Computed properties of BaSr3In2Ga2O10 (P1)

This crystal was derived from Ba2InGaO5 (Ima2) by replacing 75% of the Ba by Sr in an ordered pattern.

How was it computed?
The geometry is from PBEsol (VASP, 520 eV cutoff). Single-point runs followed with the hybrid HSE06 (VASP). Values from the machine-learned potential MACE-MPA-0 follow a separate relaxation.

Computing times, on virtual CPUs of a shared Intel Xeon server
Method | k-points | One run
PBEsol (VASP) | 4×4×4 | 3.4 min on 8 CPUs
r2SCAN (VASP) | 4×4×4 | 5 min on 8 CPUs
rMS-RPBEl (VASP) | 4×4×4 | 5.6 min on 8 CPUs
B3LYP (VASP) | 2×2×2 | 5.2 min on 16 CPUs
HSE06 (VASP) | 2×2×2 | 7 min on 16 CPUs
MACE-MPA-0 | n/a | under 1 s on 1 CPU
One run is the wall time to compute the 18-atom cell from scratch, at fixed geometry with those k-points, plus any analysis of its bands, orbitals and charges, which differs between methods.

Where are the atoms?
The crystal is triclinic (P1). Its primitive cell in POSCAR format:
BaSr3In2Ga2O10
1.0
-0.0147 -0.0013 5.7862
-0.0202 6.0481 -0.0014
-7.632 3.0491 2.9118
O Ga In Sr Ba
10 2 2 3 1
Direct
0.9087 0.9091 0.5205
0.4139 0.0896 0.4976
0.7536 0.751 0.9724
0.7388 0.2426 0.0217
0.2456 0.2414 0.0255
0.2614 0.7804 0.962
0.6881 0.2302 0.703
0.3662 0.7781 0.2945
0.8967 0.4112 0.2905
0.1976 0.569 0.7037
0.2298 0.8224 0.5031
0.7295 0.175 0.5035
0.5039 0.0017 0.996
0.006 0.5023 0.9955
0.1047 0.1371 0.7711
0.3837 0.4086 0.2237
0.603 0.5868 0.7788
0.8802 0.8633 0.2369

What is known of its stability?
At 0 K, MACE-MPA-0 finds no imaginary vibration in a supercell of 72 atoms.

What does the calculation predict?
Property | PBEsol | HSE06 | MACE-MPA-0
Band gap (eV) | 1.59 | 3.07 | n/a
Formation energy (eV/atom) | −2.338 | n/a | −2.381
Volume per atom (Å³) | 14.80 | n/a | 15.49
Bulk modulus (GPa) | n/a | n/a | 94

In PBEsol the gap is direct; the valence edge is mainly O p; the conduction edge is mainly In s and O s.